Relaxed structures: Ga4P2AsSb

In Ga4P2AsSb, one As atom in 4 was replaced by Si or Ge. All runs used one cell of 32 atoms, in which the atoms and the lattice relaxed.

Ga4P2AsSb (Amm2), relaxed in r2SCAN:
{"group": "Amm2", "cell": {"a": 4.01, "b": 8.032, "c": 11.37}, "sites": [["As", "2b", 0.5, 0, 0.0008], ["Ga", "2a", 0, 0, 0.3605], ["Ga", "2a", 0, 0, 0.872], ["Ga", "4e", 0.5, 0.2415, 0.1335], ["P", "4d", 0, 0.2499, 0.2499], ["Sb", "2b", 0.5, 0, 0.4997]]}

Si substituting for As in Ga4P2AsSb (Amm2), 1 in 4, relaxed in r2SCAN:
{"group": "Imm2", "cell": {"a": 7.962, "b": 15.971, "c": 11.48}, "sites": [["As", "2a", 0, 0, 0.0003], ["As", "4d", 0, 0.2507, 0.9992], ["Ga", "4c", 0.2309, 0.5, 0.1354], ["Ga", "4c", 0.2402, 0, 0.1344], ["Ga", "4d", 0, 0.1247, 0.3583], ["Ga", "4d", 0, 0.1254, 0.8737], ["Ga", "4d", 0, 0.3744, 0.3601], ["Ga", "4d", 0, 0.378, 0.8741], ["Ga", "8e", 0.2391, 0.2501, 0.1332], ["P", "8e", 0.249, 0.125, 0.7503], ["P", "8e", 0.2492, 0.3744, 0.7491], ["Sb", "2a", 0, 0, 0.5011], ["Sb", "2b", 0, 0.5, 0.5002], ["Sb", "4d", 0, 0.2492, 0.5006], ["Si", "2b", 0, 0.5, 0.9964]]}

Si substituting for As in Ga4P2AsSb (Amm2), 1 in 4, relaxed in PBE:
{"group": "Imm2", "cell": {"a": 8.055, "b": 16.152, "c": 11.609}, "sites": [["As", "2a", 0, 0, 0.0003], ["As", "4d", 0, 0.2508, 0.9992], ["Ga", "4c", 0.2305, 0.5, 0.1353], ["Ga", "4c", 0.2404, 0, 0.1346], ["Ga", "4d", 0, 0.1246, 0.3581], ["Ga", "4d", 0, 0.1254, 0.8734], ["Ga", "4d", 0, 0.3744, 0.3598], ["Ga", "4d", 0, 0.3783, 0.8743], ["Ga", "8e", 0.2393, 0.25, 0.1334], ["P", "8e", 0.249, 0.125, 0.7501], ["P", "8e", 0.249, 0.3745, 0.7492], ["Sb", "2a", 0, 0, 0.5012], ["Sb", "2b", 0, 0.5, 0.5001], ["Sb", "4d", 0, 0.2492, 0.5005], ["Si", "2b", 0, 0.5, 0.9966]]}

Ge substituting for As in Ga4P2AsSb (Amm2), 1 in 4, relaxed in r2SCAN:
{"group": "Imm2", "cell": {"a": 7.967, "b": 15.989, "c": 11.495}, "sites": [["As", "2a", 0, 0, 0.0005], ["As", "4d", 0, 0.2507, 0.9993], ["Ga", "4c", 0.2337, 0.5, 0.1373], ["Ga", "4c", 0.2402, 0, 0.1342], ["Ga", "4d", 0, 0.1249, 0.3581], ["Ga", "4d", 0, 0.1256, 0.8745], ["Ga", "4d", 0, 0.3744, 0.3605], ["Ga", "4d", 0, 0.3764, 0.8721], ["Ga", "8e", 0.2391, 0.2505, 0.133], ["Ge", "2b", 0, 0.5, 0.9957], ["P", "8e", 0.2486, 0.1253, 0.7511], ["P", "8e", 0.2498, 0.3742, 0.7484], ["Sb", "2a", 0, 0, 0.5006], ["Sb", "2b", 0, 0.5, 0.5003], ["Sb", "4d", 0, 0.2491, 0.5006]]}

Ge substituting for As in Ga4P2AsSb (Amm2), 1 in 4, relaxed in PBE:
{"group": "Imm2", "cell": {"a": 8.06, "b": 16.175, "c": 11.633}, "sites": [["As", "2a", 0, 0, 0.0005], ["As", "4d", 0, 0.2509, 0.9994], ["Ga", "4c", 0.2338, 0.5, 0.1377], ["Ga", "4c", 0.2404, 0, 0.1342], ["Ga", "4d", 0, 0.1249, 0.3579], ["Ga", "4d", 0, 0.1256, 0.8744], ["Ga", "4d", 0, 0.3744, 0.3603], ["Ga", "4d", 0, 0.3764, 0.8717], ["Ga", "8e", 0.2392, 0.2504, 0.1331], ["Ge", "2b", 0, 0.5, 0.9957], ["P", "8e", 0.2486, 0.1253, 0.7512], ["P", "8e", 0.2498, 0.3742, 0.7483], ["Sb", "2a", 0, 0, 0.5006], ["Sb", "2b", 0, 0.5, 0.5002], ["Sb", "4d", 0, 0.2491, 0.5006]]}
